Computed properties of ZrTi7S8 (P-6m2)

ZrTi7S8 was modelled from TiS (P-6m2) by replacing 12.5% of the Ti by Hf in an ordered pattern, then replacing Hf by Zr.

How was it computed?
The geometry is from r2SCAN (VASP, 450 eV cutoff) under symmetry constraints. Values from PBEsol (GPAW) follow a separate relaxation.

Computing times, on virtual CPUs of a shared Intel Xeon server
Method | k-points | One run
r2SCAN (VASP) | 5×5×5 | not given
r2SCAN (GPAW) | 5×5×5 | 4.1 min on 8 CPUs
PBEsol (GPAW) | 5×5×5 | 3.1 min on 4 CPUs
SCAN (VASP) | 5×5×5 | not given
MVS (VASP) | 5×5×5 | not given
One run is the wall time to compute the 16-atom cell from scratch, at fixed geometry with those k-points, plus any analysis of its bands, orbitals and charges, which differs between methods.

The formation energy's elemental references include the S8 molecule. The density of states is a broadened average over interpolated bands, and can be 20% or more from the value at the Fermi level itself. A review of the runs doubts the density of states from r2SCAN (VASP), PBEsol (GPAW), SCAN (VASP) and MVS (VASP), as the average over energy may be far from the value at the Fermi level itself, and can even change the other way.

What does the calculation predict?
Property | Method and value
Formation energy (eV/atom) | r2SCAN gives −1.671, PBEsol gives −1.656
Volume per atom (Å³) | r2SCAN gives 15.29, PBEsol gives 14.74
Density of states within 0.4 eV of E_F (states/eV per atom) | r2SCAN gives 0.26, PBEsol gives 0.31

It has no band gap in r2SCAN, and the states at the Fermi level are mainly Ti d. The tight-binding model GFN1-xTB disagrees on the density of states within 0.4 eV of E_F, giving 2.68 states/eV per atom.

What is known of its stability?
At 0 K, the machine-learned potential PET-MAD-S 1.6 finds no imaginary vibration at the zone centre.

Where are the atoms?
The crystal is hexagonal (P-6m2). Its primitive cell in POSCAR format:
ZrTi7S8
1.0
0 0 6.4995
6.5916 0 0
-3.2958 5.7085 0
S Zr Ti
8 1 7
Direct
0.2553 0.1699 0.3397
0.2553 0.1699 0.8301
0.2501 0.6667 0.3333
0.2553 0.6603 0.8301
0.7447 0.1699 0.3397
0.7447 0.1699 0.8301
0.7499 0.6667 0.3333
0.7447 0.6603 0.8301
0 0 0
0 0.9994 0.4997
0 0.5003 0.0006
0 0.5003 0.4997
0.5 0 0
0.5 0.9982 0.4991
0.5 0.5009 0.0018
0.5 0.5009 0.4991